Relaxed structures: Sr2Cu3O5

The amount of Br in Sr2Cu3O5 was varied, by putting it in place of one O atom (site 1 of 3) in cells of 20 and 10 atoms. In each cell the atoms and the lattice relaxed.

Sr2Cu3O5 (Cmmm), relaxed in HISS (our DFT code) (doubtful: it relaxed to a cell whose proportions differ from the given one's by over 8%):
{"group": "Cmmm", "cell": {"a": 3.744, "b": 20.969, "c": 3.421}, "sites": [["Cu", "2c", 0, 0.5, 0.5], ["Cu", "4j", 0, 0.2981, 0.5], ["O", "2d", 0, 0, 0.5], ["O", "4j", 0, 0.2088, 0.5], ["O", "4j", 0, 0.3843, 0.5], ["Sr", "4i", 0, 0.098, 0]]}

Sr2Cu3O5 (Cmmm), relaxed in LDA (SIESTA):
{"group": "Cmmm", "cell": {"a": 3.873, "b": 19.128, "c": 3.403}, "sites": [["Cu", "2c", 0, 0.5, 0.5], ["Cu", "4j", 0, 0.3008, 0.5], ["O", "2d", 0, 0, 0.5], ["O", "4j", 0, 0.2025, 0.5], ["O", "4j", 0, 0.3989, 0.5], ["Sr", "4i", 0, 0.1012, 0]]}

Br substituting for O (site 1 of 3) in Sr2Cu3O5 (Cmmm), 10% Br, relaxed in r2SCAN (our DFT code):
20
Lattice="-3.8497 -0.1742 -3.5054 3.8497 0.1742 -3.5054 -2.3765 -11.4956 0" pbc="T T T"
Cu -3.763 -11.099 -5.255
O -1.996 -10.694 -5.255
O -0.041 -8.477 -5.255
O -2.127 -6.759 -5.255
Cu -0.177 -6.686 -5.255
Cu -2.216 -4.883 -5.255
O -0.308 -4.799 -5.255
O -2.284 -3.062 -5.255
Cu 1.026 -0.85 -5.255
Sr -2.022 -8.814 -3.56
Sr -4.246 -3.065 -3.524
Sr -0.396 -2.891 -3.481
Sr 1.828 -8.64 -3.444
O -0.206 -8.596 -1.75
Cu -0.234 -6.737 -1.75
O -2.14 -6.638 -1.75
Cu -2.224 -4.757 -1.75
O -0.272 -4.819 -1.75
O -2.271 -2.793 -1.75
Br 0.257 -0.045 -1.75

Br substituting for O (site 1 of 3) in Sr2Cu3O5 (Cmmm), 10% Br, relaxed in PBEsol (our DFT code):
20
Lattice="-3.8363 -0.1719 -3.4878 3.8361 0.1718 -3.4877 -2.3662 -11.3858 -0.0002" pbc="T T T"
Cu -3.764 -10.964 -5.229
O -1.993 -10.58 -5.229
O -0.037 -8.422 -5.229
O -2.121 -6.708 -5.229
Cu -0.175 -6.632 -5.229
Cu -2.207 -4.832 -5.229
O -0.302 -4.746 -5.229
O -2.275 -3.012 -5.229
Cu 1.023 -0.835 -5.229
Sr -2.015 -8.729 -3.54
Sr -4.227 -3.036 -3.506
Sr -0.391 -2.864 -3.463
Sr 1.822 -8.557 -3.43
O -0.21 -8.552 -1.741
Cu -0.233 -6.689 -1.741
O -2.131 -6.576 -1.741
O -0.272 -4.772 -1.741
Cu -2.214 -4.701 -1.741
O -2.242 -2.754 -1.741
Br 0.252 -0.047 -1.741

Br substituting for O (site 1 of 3) in Sr2Cu3O5 (Cmmm), 10% Br, relaxed in HSE06 (our DFT code):
20
Lattice="-3.8555 -0.1602 -3.5053 3.8555 0.1602 -3.5053 -2.3331 -11.6124 0" pbc="T T T"
Cu -3.728 -11.343 -5.255
O -1.995 -10.805 -5.255
O -0.009 -8.535 -5.255
O -2.104 -6.812 -5.255
Cu -0.143 -6.749 -5.255
Cu -2.186 -4.945 -5.255
O -0.332 -4.878 -5.255
O -2.246 -3.13 -5.255
Cu 1.053 -0.838 -5.255
Sr -2.01 -8.922 -3.568
Sr -4.215 -3.105 -3.525
Sr -0.36 -2.945 -3.479
Sr 1.845 -8.762 -3.436
O -0.208 -8.587 -1.75
Cu -0.222 -6.769 -1.75
O -2.124 -6.654 -1.75
O -0.189 -4.876 -1.75
Cu -2.206 -4.746 -1.75
O -2.248 -2.779 -1.75
Br 0.248 -0.093 -1.75

Br substituting for O (site 1 of 3) in Sr2Cu3O5 (Cmmm), 10% Br, relaxed in HISS (our DFT code) (doubtful: the reference from which the result counts may be unsound):
20
Lattice="-3.8544 -0.1536 -3.4777 3.8544 0.1536 -3.4777 -2.3154 -11.5488 0" pbc="T T T"
Cu -3.73 -11.268 -5.213
O -1.998 -10.743 -5.213
O -0.005 -8.478 -5.213
O -2.091 -6.777 -5.213
Cu -0.131 -6.707 -5.213
Cu -2.171 -4.928 -5.213
O -0.362 -4.863 -5.213
O -2.232 -3.133 -5.213
Cu 1.065 -0.821 -5.213
Sr -2.005 -8.876 -3.54
Sr -4.196 -3.087 -3.499
Sr 1.849 -8.722 -3.41
Sr -0.342 -2.934 -3.45
O -0.2 -8.527 -1.736
Cu -0.217 -6.726 -1.736
O -2.114 -6.632 -1.736
O -0.13 -4.858 -1.736
Cu -2.194 -4.706 -1.736
O -2.239 -2.748 -1.736
Br 0.241 -0.104 -1.736

Br substituting for O (site 1 of 3) in Sr2Cu3O5 (Cmmm), 10% Br, relaxed in LDA (SIESTA):
20
Lattice="-3.8239 -0.1433 -3.4405 3.8239 0.1433 -3.4405 -2.2833 -11.1629 0" pbc="T T T"
Cu -3.749 -10.696 -5.158
O -1.962 -10.372 -5.158
O -0.017 -8.308 -5.158
O -2.07 -6.593 -5.158
Cu -0.138 -6.518 -5.158
Cu -2.146 -4.718 -5.158
O -0.245 -4.638 -5.158
O -2.196 -2.892 -5.158
Cu 1.092 -0.788 -5.158
Sr -1.985 -8.551 -3.485
Sr -4.144 -2.938 -3.459
Sr 1.839 -8.407 -3.39
Sr -0.32 -2.795 -3.416
O -0.176 -8.464 -1.717
Cu -0.187 -6.586 -1.717
O -2.08 -6.491 -1.717
O -0.218 -4.669 -1.717
Cu -2.149 -4.613 -1.717
O -2.171 -2.678 -1.717
Br 0.14 -0.06 -1.717

Br substituting for O (site 1 of 3) in Sr2Cu3O5 (Cmmm), 20% Br, relaxed in r2SCAN (our DFT code):
10
Lattice="0.0001 0.1529 -3.535 -3.8939 0 0 -1.9467 11.8647 -0.4277" pbc="T T T"
Sr -1.967 8.849 -3.61
O -1.968 2.978 -2.217
Cu -1.968 4.921 -2.053
Cu -1.968 1.098 -1.959
O -3.915 5.005 -2.039
O -1.967 6.821 -1.932
Cu -3.914 6.904 -1.927
O -3.914 8.74 -1.835
Br -1.968 11.706 -1.792
Sr -3.915 3.122 -0.36

Br substituting for O (site 1 of 3) in Sr2Cu3O5 (Cmmm), 20% Br, relaxed in PBEsol (our DFT code):
10
Lattice="-0.0005 0.1455 -3.5064 -3.8766 0.0004 -0.0006 -1.9392 11.7592 -0.4045" pbc="T T T"
Sr -1.96 8.768 -3.573
O -1.963 2.941 -2.195
Cu -1.96 4.866 -2.025
O -3.899 4.958 -2.009
Cu -1.955 1.072 -1.926
O -1.96 6.76 -1.905
Cu -3.899 6.852 -1.9
O -3.898 8.686 -1.811
Br -1.958 11.594 -1.783
Sr -3.898 3.083 -0.344

Br substituting for O (site 1 of 3) in Sr2Cu3O5 (Cmmm), 20% Br, relaxed in HSE06 (our DFT code):
10
Lattice="0 0.162 -3.5448 -3.91 0.0001 0 -1.9548 11.9335 -0.4565" pbc="T T T"
Sr -1.976 8.887 -3.612
O -1.976 3.015 -2.27
O -3.931 5.039 -2.069
Cu -1.976 4.962 -2.086
Cu -1.976 1.114 -1.997
Cu -3.931 6.927 -1.935
O -1.976 6.874 -1.941
O -3.931 8.755 -1.823
Br -1.976 11.796 -1.797
Sr -3.931 3.165 -0.388

Br substituting for O (site 1 of 3) in Sr2Cu3O5 (Cmmm), 20% Br, relaxed in HISS (our DFT code) (doubtful: the reference from which the result counts may be unsound):
10
Lattice="0 0.1758 -3.5218 -3.8901 0.0001 0 -1.9448 11.8786 -0.5026" pbc="T T T"
Sr -1.966 8.874 -3.611
O -1.966 3.002 -2.277
Cu -1.966 4.948 -2.098
O -3.911 5.025 -2.082
Cu -1.966 1.102 -2.01
O -1.966 6.857 -1.952
Cu -3.911 6.9 -1.949
O -3.911 8.718 -1.842
Br -1.966 11.754 -1.795
Sr -3.911 3.147 -0.417

Br substituting for O (site 1 of 3) in Sr2Cu3O5 (Cmmm), 20% Br, relaxed in LDA (SIESTA):
10
Lattice="0 0.182 -3.4511 -3.8432 0.0001 0 -1.9214 11.5489 -0.5289" pbc="T T T"
Sr -1.942 8.685 -3.543
O -1.942 2.877 -2.264
Cu -1.942 4.803 -2.083
O -3.864 4.874 -2.068
Cu -1.942 1.008 -2.032
O -1.942 6.695 -1.925
Cu -3.864 6.763 -1.919
O -3.864 8.598 -1.807
Br -1.942 11.403 -1.725
Sr -3.864 3.002 -0.448
